Relaxed structures: Bi2Sn2O7

A uniaxial stress strained Bi2Sn2O7 along [001]. Positive strain is tensile. Indices refer to the conventional cell of the ordered crystal (Fd-3m). The atoms and the rest of the lattice relaxed, so that the only stress is the imposed one.

Bi2Sn2O7 (Fd-3m), -2% uniaxial strain along [001], relaxed in PBE (VASP):
{"group": "I4_1/amd", "origin": 2, "cell": {"a": 7.646, "c": 10.535}, "sites": [["Bi", "8d", 0, 0, 0.5], ["O", "4b", 0, 0.25, 0.375], ["O", "8e", 0, 0.25, 0.0822], ["O", "16g", 0.2072, 0.0428, 0.875], ["Sn", "8c", 0, 0, 0]]}

Bi2Sn2O7 (Fd-3m), -1% uniaxial strain along [001], relaxed in PBE (VASP):
{"group": "I4_1/amd", "origin": 2, "cell": {"a": 7.623, "c": 10.642}, "sites": [["Bi", "8d", 0, 0, 0.5], ["O", "4b", 0, 0.25, 0.375], ["O", "8e", 0, 0.25, 0.0822], ["O", "16g", 0.2071, 0.0429, 0.875], ["Sn", "8c", 0, 0, 0]]}

Bi2Sn2O7 (Fd-3m), +1% uniaxial strain along [001], relaxed in PBE (VASP):
{"group": "I4_1/amd", "origin": 2, "cell": {"a": 7.58, "c": 10.857}, "sites": [["Bi", "8d", 0, 0, 0.5], ["O", "4b", 0, 0.25, 0.375], ["O", "8e", 0, 0.25, 0.0819], ["O", "16g", 0.207, 0.043, 0.875], ["Sn", "8c", 0, 0, 0]]}

Bi2Sn2O7 (Fd-3m), +2% uniaxial strain along [001], relaxed in PBE (VASP):
{"group": "I4_1/amd", "origin": 2, "cell": {"a": 7.559, "c": 10.965}, "sites": [["Bi", "8d", 0, 0, 0.5], ["O", "4b", 0, 0.25, 0.375], ["O", "8e", 0, 0.25, 0.0817], ["O", "16g", 0.207, 0.043, 0.875], ["Sn", "8c", 0, 0, 0]]}

Bi2Sn2O7 (Fd-3m), +2% uniaxial strain along [001], other dimensions held, relaxed in PBE (VASP):
{"group": "I4_1/amd", "origin": 2, "cell": {"a": 7.601, "c": 10.965}, "sites": [["Bi", "8d", 0, 0, 0.5], ["O", "4b", 0, 0.25, 0.375], ["O", "8e", 0, 0.25, 0.0815], ["O", "16g", 0.2068, 0.0432, 0.875], ["Sn", "8c", 0, 0, 0]]}
